Relaxed structures: Ru2Al3

In Ru2Al3, every Ru atom was replaced by Cu, Rh or Ag. Each began in the structure of Ru2Al3, and the atoms and the lattice relaxed within its symmetry.

Cu2Al3 (I4/mmm), relaxed in r2SCAN+SOC:
{"group": "I4/mmm", "cell": {"a": 2.741, "c": 18.344}, "sites": [["Al", "2a", 0, 0, 0], ["Al", "4e", 0, 0, 0.1899], ["Cu", "4e", 0, 0, 0.4052]]}

Rh2Al3 (I4/mmm), unstable to distortion according to a learned potential, relaxed in r2SCAN+SOC:
{"group": "I4/mmm", "cell": {"a": 3.1, "c": 14.263}, "sites": [["Al", "2a", 0, 0, 0], ["Al", "4e", 0, 0, 0.1942], ["Rh", "4e", 0, 0, 0.3951]]}

Ag2Al3 (I4/mmm), unstable to distortion according to a learned potential, relaxed in r2SCAN+SOC:
{"group": "I4/mmm", "cell": {"a": 3.518, "c": 13.542}, "sites": [["Ag", "4e", 0, 0, 0.3953], ["Al", "2a", 0, 0, 0], ["Al", "4e", 0, 0, 0.1984]]}

Ag2Al3 (I4/mmm), held on the lattice of Ru2Al3, relaxed in r2SCAN+SOC:
{"group": "I4/mmm", "cell": {"a": 3.076, "c": 14.292}, "sites": [["Ag", "4e", 0, 0, 0.3984], ["Al", "2a", 0, 0, 0], ["Al", "4e", 0, 0, 0.2009]]}
